Relaxed structures: AuSnAs

In AuSnAs, every Sn atom was replaced by Ge, Cd or Pb. Each began in the structure of AuSnAs, and the atoms and the lattice relaxed within its symmetry.

AuSnAs (P3m1), relaxed in r2SCAN+rVV10 (VASP):
{"group": "P3m1", "cell": {"a": 3.903, "c": 4.891}, "sites": [["As", "1a", 0, 0, 0.7108], ["Au", "1b", "1/3", "2/3", 0.0032], ["Sn", "1c", "2/3", "1/3", 0.3434]]}

AuSnAs (P3m1), relaxed in TM (VASP):
{"group": "P3m1", "cell": {"a": 3.866, "c": 4.896}, "sites": [["As", "1a", 0, 0, 0.7107], ["Au", "1b", "1/3", "2/3", 0.0006], ["Sn", "1c", "2/3", "1/3", 0.3461]]}

AuSnAs (P3m1), relaxed in HSE12s (our DFT code):
{"group": "P3m1", "cell": {"a": 3.945, "c": 4.824}, "sites": [["As", "1a", 0, 0, 0.7027], ["Au", "1b", "1/3", "2/3", 0.0014], ["Sn", "1c", "2/3", "1/3", 0.3533]]}

AuGeAs (P3m1), relaxed in PBEsol (our DFT code):
{"group": "P3m1", "cell": {"a": 3.664, "c": 4.834}, "sites": [["As", "1a", 0, 0, 0.691], ["Au", "1b", "1/3", "2/3", 0.021], ["Ge", "1c", "2/3", "1/3", 0.3455]]}

AuGeAs (P3m1), relaxed in r2SCAN+rVV10 (VASP):
{"group": "P3m1", "cell": {"a": 3.731, "c": 4.707}, "sites": [["As", "1a", 0, 0, 0.6719], ["Au", "1b", "1/3", "2/3", 0.0243], ["Ge", "1c", "2/3", "1/3", 0.3611]]}

AuGeAs (P3m1), relaxed in HSE06 (our DFT code):
{"group": "P3m1", "cell": {"a": 3.752, "c": 4.717}, "sites": [["As", "1a", 0, 0, 0.6673], ["Au", "1b", "1/3", "2/3", 0.0229], ["Ge", "1c", "2/3", "1/3", 0.3672]]}

AuCdAs (P3m1), unstable to distortion according to a learned potential, relaxed in PBEsol (our DFT code):
{"group": "P3m1", "cell": {"a": 4.107, "c": 4.264}, "sites": [["As", "1a", 0, 0, 0.7424], ["Au", "1b", "1/3", "2/3", 0.9763], ["Cd", "1c", "2/3", "1/3", 0.3387]]}

AuCdAs (P3m1), unstable to distortion according to a learned potential, relaxed in r2SCAN+rVV10 (VASP):
{"group": "P3m1", "cell": {"a": 4.141, "c": 4.268}, "sites": [["As", "1a", 0, 0, 0.7482], ["Au", "1b", "1/3", "2/3", 0.9702], ["Cd", "1c", "2/3", "1/3", 0.339]]}

AuCdAs (P3m1), unstable to distortion according to a learned potential, relaxed in HSE06 (our DFT code) (doubtful: it relaxed to a cell whose proportions differ from the given one's by over 8%):
{"group": "P3m1", "cell": {"a": 4.282, "c": 4.063}, "sites": [["As", "1a", 0, 0, 0.786], ["Au", "1b", "1/3", "2/3", 0.95], ["Cd", "1c", "2/3", "1/3", 0.3214]]}

AuPbAs (P3m1), relaxed in r2SCAN+rVV10 (VASP):
{"group": "P3m1", "cell": {"a": 4.358, "c": 4.377}, "sites": [["As", "1a", 0, 0, 0.8227], ["Au", "1b", "1/3", "2/3", 0.9101], ["Pb", "1c", "2/3", "1/3", 0.3247]]}

AuPbAs (P3m1), relaxed in TM (VASP):
{"group": "P3m1", "cell": {"a": 4.37, "c": 4.245}, "sites": [["As", "1a", 0, 0, 0.8301], ["Au", "1b", "1/3", "2/3", 0.8898], ["Pb", "1c", "2/3", "1/3", 0.3374]]}

AuPbAs (P3m1), relaxed in HSE12s (our DFT code):
{"group": "P3m1", "cell": {"a": 4.37, "c": 4.41}, "sites": [["As", "1a", 0, 0, 0.8304], ["Au", "1b", "1/3", "2/3", 0.9035], ["Pb", "1c", "2/3", "1/3", 0.3235]]}

AuPbAs (P3m1), held on the lattice of AuSnAs, relaxed in r2SCAN (our DFT code):
{"group": "P3m1", "cell": {"a": 3.924, "c": 4.895}, "sites": [["As", "1a", 0, 0, 0.7385], ["Au", "1b", "1/3", "2/3", 0.9793], ["Pb", "1c", "2/3", "1/3", 0.3396]]}

AuPbAs (P3m1), held on the lattice of AuSnAs, relaxed in PBEsol (our DFT code):
{"group": "P3m1", "cell": {"a": 3.904, "c": 4.865}, "sites": [["As", "1a", 0, 0, 0.7403], ["Au", "1b", "1/3", "2/3", 0.9786], ["Pb", "1c", "2/3", "1/3", 0.3385]]}

AuPbAs (P3m1), held on the lattice of AuSnAs, relaxed in r2SCAN+rVV10 (VASP):
{"group": "P3m1", "cell": {"a": 3.903, "c": 4.891}, "sites": [["As", "1a", 0, 0, 0.7367], ["Au", "1b", "1/3", "2/3", 0.9803], ["Pb", "1c", "2/3", "1/3", 0.3404]]}

AuPbAs (P3m1), held on the lattice of AuSnAs, relaxed in TM (VASP):
{"group": "P3m1", "cell": {"a": 3.86, "c": 4.913}, "sites": [["As", "1a", 0, 0, 0.7348], ["Au", "1b", "1/3", "2/3", 0.9801], ["Pb", "1c", "2/3", "1/3", 0.3424]]}

AuPbAs (P3m1), held on the lattice of AuSnAs, relaxed in HSE06 (our DFT code):
{"group": "P3m1", "cell": {"a": 3.943, "c": 4.83}, "sites": [["As", "1a", 0, 0, 0.7436], ["Au", "1b", "1/3", "2/3", 0.9739], ["Pb", "1c", "2/3", "1/3", 0.3398]]}
